Crystal record: AlFeCoNi (I4/mmm)

AlFeCoNi was built from Fe2CoNi (P4/mmm; itself made from CoFe by substitution) by replacing 50% of the Fe by Al in an ordered pattern.

How was it computed?
The geometry is from PBEsol (VASP, 450 eV cutoff) under symmetry constraints.

Computing times, on virtual CPUs of a shared server
Method | k-points | One run
PBEsol (VASP) | 9×9×9 | 2.9 min on 2 CPUs
One run is the wall time to compute the 8-atom cell from scratch, at fixed geometry with those k-points, plus any analysis of its bands, orbitals and charges, which differs between methods.

The density of states is a broadened average over interpolated bands, and can be 20% or more from the value at the Fermi level itself. Bulk AlFeCoNi was computed with parallel spins. At its relaxed geometry under PBEsol, the lower of two antiparallel starts ends within 15 meV per magnetic atom, so the true order is left open.

Where are the atoms?
The crystal is tetragonal (I4/mmm). Its primitive cell in extended XYZ format, in Å:
8
Lattice="-2.8611 2.8611 0 -2.8611 -2.8611 0 2.8611 0 5.4935" pbc="T T T"
Fe 0 0 4.104
Fe -2.861 0 1.39
Al -2.861 0 4.11
Al 0 0 1.384
Co -1.431 -1.431 2.747
Co -1.431 1.431 2.747
Ni -1.431 -1.431 0
Ni -1.431 1.431 0

What does the calculation predict?
Method | Formation energy (eV/atom) | Spin moment per atom (μB) | Volume per atom (Å³) | Density of states within 0.4 eV of E_F (states/eV per atom)
PBEsol | −0.324 | 1.04 | 11.24 | 0.79

It has no band gap in PBEsol, and the states at the Fermi level are mainly Fe d, Ni d and Co d. The force field EAM disagrees on the volume per atom, giving 12.21 Å³. The machine-learned potential SevenNet-l3i5 has no result, as it relaxes the crystal to another structure.

What is known of its stability?
Its PBEsol energy of mixing from Fe2CoNi and Al2CoNi in the P4/mmm structure is −22 meV/atom.